Relaxed structures: Co2Ni5

A uniaxial stress strained Co2Ni5 along [100]. Positive strain is tensile. Indices refer to the conventional cell of the ordered crystal (Immm). On the cubic axes of the simpler crystal in which Co and Ni aren't told apart, [100] is of the type <110>. The atoms and the rest of the lattice relaxed, so that the only stress is the imposed one.

Co2Ni5 (Immm), -1% uniaxial strain along [100], spin-polarized, relaxed in PBEsol (VASP):
{"group": "Immm", "cell": {"a": 2.416, "b": 3.49, "c": 17.129}, "sites": [["Co", "4i", 0, 0, 0.2851], ["Ni", "2a", 0, 0, 0], ["Ni", "4i", 0, 0, 0.1435], ["Ni", "4i", 0, 0, 0.4282]]}

Co2Ni5 (Immm), +1% uniaxial strain along [100], spin-polarized, relaxed in PBEsol (VASP):
{"group": "Immm", "cell": {"a": 2.465, "b": 3.446, "c": 17.151}, "sites": [["Co", "4i", 0, 0, 0.2851], ["Ni", "2a", 0, 0, 0], ["Ni", "4i", 0, 0, 0.1435], ["Ni", "4i", 0, 0, 0.4282]]}

Co2Ni5 (Immm), +2% uniaxial strain along [100], spin-polarized, relaxed in PBEsol (VASP):
{"group": "Immm", "cell": {"a": 2.49, "b": 3.423, "c": 17.162}, "sites": [["Co", "4i", 0, 0, 0.285], ["Ni", "2a", 0, 0, 0], ["Ni", "4i", 0, 0, 0.1434], ["Ni", "4i", 0, 0, 0.4282]]}

Co2Ni5 (Immm), +2% uniaxial strain along [100], other dimensions held, spin-polarized, relaxed in PBEsol (VASP):
{"group": "Immm", "cell": {"a": 2.49, "b": 3.468, "c": 17.14}, "sites": [["Co", "4i", 0, 0, 0.2851], ["Ni", "2a", 0, 0, 0], ["Ni", "4i", 0, 0, 0.1434], ["Ni", "4i", 0, 0, 0.4282]]}
